Fe5Co4Ni (P4/mmm)

The starting structure is that of CoFe (Pm-3m), with 1/5 of the Co replaced by Ni in one ordered arrangement.

Method
The geometry is from PBEsol (VASP, 500 eV cutoff) under symmetry constraints. Single-point runs followed with r2SCAN (VASP) and PBE+D2 (Quantum ESPRESSO). Values from the machine-learned potential SevenNet-l3i5 follow a separate relaxation.

Computing times, on virtual CPUs of a shared server
Method | k-points | One run
PBEsol (VASP) | 12×12×3 | not given
PBE+D2 (Quantum ESPRESSO) | 12×12×3 | 9.4 min on 12 CPUs
r2SCAN (VASP) | 12×12×3 | not given
SevenNet-l3i5 | n/a | 1.1 s on 1 CPU
One run is the wall time to compute the 10-atom cell from scratch, at fixed geometry with those k-points, plus any analysis of its bands, orbitals and charges, which differs between methods.

The density of states is a broadened average over interpolated bands, and can be 20% or more from the value at the Fermi level itself. The spins were started parallel, and another order may lie lower.

Properties
Property | Method and value
Formation energy (eV/atom) | PBEsol gives 0.001, SevenNet-l3i5 gives −0.087
Bulk modulus (GPa) | SevenNet-l3i5 gives 137
Density of states within 0.4 eV of E_F (states/eV per atom) | PBEsol gives 0.92, r2SCAN gives 0.59, PBE+D2 gives 0.84

The force field EAM disagrees on the bulk modulus, giving 174 GPa.

Experiment
A sample of this composition has been made, with a cell that fits Im-3m (Pikula et al., 2011).

Stability
At 0 K, SevenNet-l3i5 finds it unstable, with imaginary vibration in a supercell of 40 atoms (down to 56i cm⁻¹).

Structure
The crystal is tetragonal (P4/mmm). Its primitive cell in extended XYZ format, in Å:
10
Lattice="2.82 0 0 0 2.82 0 0 0 13.8025" pbc="T T T"
Fe 0 0 9.674
Fe 0 0 12.419
Fe 0 0 1.384
Fe 0 0 4.129
Fe 0 0 6.901
Co 1.41 1.41 11.064
Co 1.41 1.41 2.739
Co 1.41 1.41 5.516
Co 1.41 1.41 8.287
Ni 1.41 1.41 0